Monoclinic AuIn4P2 from first principles

This crystal was built from AuSn4P2 (C2/m) by replacing Sn by In.

The geometry is from r2SCAN (500 eV cutoff) under symmetry constraints. Values from the hybrid HSE06, PBEsol and the machine-learned potential SevenNet-0 follow a separate relaxation.

Computing times, on virtual CPUs of a shared AMD EPYC server
Method | k-points | One run
r2SCAN | 10×6×10 | 2.3 min on 1 CPU
PBEsol | 10×6×10 | 86 s on 1 CPU
HSE06 | 8×5×8 | 51 s on 8 CPUs
SevenNet-0 | n/a | under 1 s on 1 CPU
One run is the wall time to compute the 7-atom cell from scratch, at fixed geometry with those k-points, plus any analysis of its bands, orbitals and charges, which differs between methods.

The formation energy's elemental references include orthorhombic P. HSE06 tends to make a metal's bands too wide and its moments too large, so a GGA is often nearer to measurement. The density of states is a broadened average over interpolated bands, and can be 20% or more from the value at the Fermi level itself. A review of the runs doubts the volume per atom, density of states and formation energy from HSE06, as this method may have relaxed the cell to another structure than the given one.

Formation energy (eV/atom): r2SCAN gives −0.118, HSE06 gives −0.059, PBEsol gives −0.042, SevenNet-0 gives −0.079
Volume per atom (Å³): r2SCAN gives 24.04, HSE06 gives 25.32, PBEsol gives 23.35, SevenNet-0 gives 24.51
Bulk modulus (GPa): SevenNet-0 gives 50
Density of states at E_F (states/eV per atom): r2SCAN gives 0.34, HSE06 gives 0.20, PBEsol gives 0.34

It has no band gap in r2SCAN, and the states at the Fermi level are mainly In p, In s and P p. It has none in HSE06 either.

At 0 K, SevenNet-0 finds a vibration that is very soft or unstable.

The crystal is monoclinic (C2/m). Its primitive cell in extended XYZ format, in Å:
7
Lattice="0 3.9672 0 -3.0263 0 5.973 7.3566 -1.9836 -0.5057" pbc="T T T"
P 3.332 0 1.376
P 0.999 1.984 4.091
In -0.753 0 4.428
In 5.083 1.984 1.04
In 3.005 0 3.991
In 1.325 1.984 1.476
Au 0 0 0